Relaxed structures: Fe3Si

In Fe3Si, one Fe atom in 24 (next to 8 Fe) was replaced by V or Ir. All runs used one cell of 32 atoms, in which the atoms and the lattice relaxed.

V substituting for Fe (next to 8 Fe) in Fe3Si (Fm-3m), 1 in 24, spin-polarized, relaxed in PBEsol:
{"group": "Fm-3m", "cell": {"a": 11.047}, "sites": [["Fe", "4b", 0, 0, 0.5], ["Fe", "24d", 0, 0.25, 0.25], ["Fe", "32f", 0.1246, 0.1246, 0.1246], ["Fe", "32f", 0.1254, 0.1254, 0.3746], ["Si", "8c", 0.25, 0.25, 0.25], ["Si", "24e", 0, 0, 0.2509], ["V", "4a", 0, 0, 0]]}

V substituting for Fe (next to 8 Fe) in Fe3Si (Fm-3m), 1 in 24, spin-polarized, relaxed in r2SCAN (doubtful):
{"group": "Fm-3m", "cell": {"a": 11.241}, "sites": [["Fe", "4b", 0, 0, 0.5], ["Fe", "24d", 0, 0.25, 0.25], ["Fe", "32f", 0.1247, 0.1247, 0.3753], ["Fe", "32f", 0.1252, 0.1252, 0.1252], ["Si", "8c", 0.25, 0.25, 0.25], ["Si", "24e", 0, 0, 0.2493], ["V", "4a", 0, 0, 0]]}

Ir substituting for Fe (next to 8 Fe) in Fe3Si (Fm-3m), 1 in 24, spin-polarized, relaxed in PBEsol:
{"group": "Fm-3m", "cell": {"a": 11.105}, "sites": [["Fe", "4b", 0, 0, 0.5], ["Fe", "24d", 0, 0.25, 0.25], ["Fe", "32f", 0.1248, 0.1248, 0.3752], ["Fe", "32f", 0.127, 0.127, 0.127], ["Ir", "4a", 0, 0, 0], ["Si", "8c", 0.25, 0.25, 0.25], ["Si", "24e", 0, 0, 0.2521]]}

Ir substituting for Fe (next to 8 Fe) in Fe3Si (Fm-3m), 1 in 24, spin-polarized, relaxed in r2SCAN (doubtful):
{"group": "Fm-3m", "cell": {"a": 11.312}, "sites": [["Fe", "4b", 0, 0, 0.5], ["Fe", "24d", 0, 0.25, 0.25], ["Fe", "32f", 0.1245, 0.1245, 0.3755], ["Fe", "32f", 0.1275, 0.1275, 0.1275], ["Ir", "4a", 0, 0, 0], ["Si", "8c", 0.25, 0.25, 0.25], ["Si", "24e", 0, 0, 0.2509]]}

Ir substituting for Fe (next to 8 Fe) in Fe3Si (Fm-3m), 1 in 24, spin-polarized, relaxed in HSE03 (doubtful):
{"group": "Fm-3m", "cell": {"a": 11.537}, "sites": [["Fe", "4b", 0, 0, 0.5], ["Fe", "24d", 0, 0.25, 0.25], ["Fe", "32f", 0.1256, 0.1256, 0.1256], ["Fe", "32f", 0.1268, 0.1268, 0.3732], ["Ir", "4a", 0, 0, 0], ["Si", "8c", 0.25, 0.25, 0.25], ["Si", "24e", 0, 0, 0.2665]]}
